Relaxed structures: MoS2

Biaxial strain was applied to a sheet of MoS2 in its plane. Positive strain is tensile. Only the atoms relaxed in the strained cells.

A sheet of MoS2, +1% biaxial strain in its plane, relaxed in PBEsol (GPAW):
3
Lattice="3.1711 0 0 -1.5856 2.7463 0 0 0 16.1307" pbc="T T F"
S 1.586 0.915 6.516
Mo 0 1.831 8.065
S 1.586 0.915 9.614

A sheet of MoS2, +2% biaxial strain in its plane, relaxed in PBEsol (GPAW):
3
Lattice="3.2025 0 0 -1.6013 2.7735 0 0 0 16.1307" pbc="T T F"
S 1.601 0.924 6.527
Mo 0 1.849 8.065
S 1.601 0.924 9.604

A sheet of MoS2, +4% biaxial strain in its plane, relaxed in PBEsol (GPAW):
3
Lattice="3.2653 0 0 -1.6326 2.8278 0 0 0 16.1307" pbc="T T F"
S 1.633 0.943 6.546
Mo 0 1.885 8.065
S 1.633 0.943 9.584
